Ni3Ag3Al2 (Pmm2)

The starting structure is that of Ag3Sn (Pmmn), with Sn replaced by Al and half of the Ag replaced by Ni in one ordered arrangement.

How was it computed?
VASP relaxed the cell in PBE, with PBE PAW potentials (Al, Ni, Ag), a 450 eV cutoff, Gaussian smearing of 0.1 eV. That geometry also served for r2SCAN (Quantum ESPRESSO). A copy was also relaxed with the machine-learned potential PET-OMat-S.

Computing times, on virtual CPUs of a shared server
Method | k-points | One run
PBE (VASP) | 9×7×8 | not given
r2SCAN (Quantum ESPRESSO) | 9×7×8 | 6.5 min on 12 CPUs
PET-OMat-S | n/a | under 1 s on 1 CPU
One run is the wall time to compute the 8-atom cell from scratch, at fixed geometry with those k-points, plus any analysis of its bands, orbitals and charges, which differs between methods.

The density of states is a broadened average over interpolated bands, and can be 20% or more from the value at the Fermi level itself. The properties listed below are for a state with no moment on Ni. The k-mesh alone can make changes of about 3% in the density of states, so its trend here is hardly resolved.

Where are the atoms?
Orthorhombic, Pmm2 (No. 25), with a = 4.344 Å, b = 5.521 Å, c = 4.735 Å
Al 1a (0, 0, 0.329), 1d (1/2, 1/2, 0.674)
Ni 1c (1/2, 0, 0.648), 2h (1/2, 0.233, 0.180)
Ag 1b (0, 1/2, 0.325), 2g (0, 0.244, 0.831)

What does the calculation predict?
Property | PBE | PET-OMat-S | r2SCAN
Formation energy (eV/atom) | −0.099 | −0.097 | n/a
Bulk modulus (GPa) | 130 | 131 | n/a
Density of states within 0.4 eV of E_F (states/eV per atom) | 0.59 | n/a | 0.53
Shear modulus (GPa) | 37 | 35 | n/a

What is known of its stability?
At 0 K, PBE finds no imaginary vibration at the zone centre, though PET-OMat-S finds it unstable, with imaginary vibration in a supercell of 64 atoms (down to 32i cm⁻¹).